Crystal record: Cd3SnS2Se2 (Cmmm)

This crystal was derived from Pb3SnS2Se2 (Cmmm; itself made from PbSe by substitution) by replacing Pb by Cd.

Method
Our DFT code relaxed the cell in r2SCAN, with our DFT code's soft PAW datasets, plane waves to 500 eV, Gaussian smearing of 0.1 eV. A copy was also relaxed with the hybrid HSE06 (our DFT code) and PBEsol (our DFT code).

Computing times, on virtual CPUs of a shared AMD EPYC server
Method | k-points | One run
r2SCAN (our DFT code) | 5×5×9 | 50 s on 1 CPU
PBEsol (our DFT code) | 5×5×9 | 44 s on 1 CPU
r2SCAN+SOC (our DFT code) | 5×5×9 | 77 s on 2 CPUs
mTASK (VASP) | 5×5×9 | not given
HSE06 (our DFT code) | 5×5×9 | 44 s on 8 CPUs
One run is the wall time to compute the 8-atom cell from scratch, at fixed geometry with those k-points, plus any analysis of its bands, orbitals and charges, which differs between methods.

A machine-learned potential finds that this structure, once disturbed, distorts and gains at least 23 meV per atom. The formation energy's elemental references include the S8 molecule. HSE06 tends to make a metal's bands too wide and its moments too large, so a GGA is often nearer to measurement. The density of states is a broadened average over interpolated bands, and can be 20% or more from the value at the Fermi level itself.

Structure
The crystal is orthorhombic (Cmmm). Its primitive cell in JSON:
{"lattice_angstrom": [[4.0088, -5.6183, 0.0], [4.0088, 5.6183, 0.0], [0.0, 0.0, 4.0251]], "species": ["S", "S", "Se", "Se", "Sn", "Cd", "Cd", "Cd"], "fractional": [[0.254, 0.746, 0.5], [0.746, 0.254, 0.5], [0.261, 0.261, 0.0], [0.739, 0.739, 0.0], [0.0, 0.0, 0.5], [0.5, 0.0, 0.0], [0.5, 0.5, 0.5], [0.0, 0.5, 0.0]]}

Properties
Formation energy (eV/atom): r2SCAN gives −0.602, HSE06 gives −0.537, PBEsol gives −0.484
Volume per atom (Å³): r2SCAN gives 22.66, HSE06 gives 22.69, PBEsol gives 21.94
Bulk modulus (GPa): PBEsol gives 71
Density of states at E_F (states/eV per atom): r2SCAN gives 0.12, HSE06 gives 0.09, PBEsol gives 0.15

It has no band gap in r2SCAN. It has none in HSE06 either.

Stability
At 0 K, r2SCAN finds no imaginary vibration at the zone centre, though HSE06 finds a vibration that is very soft or unstable.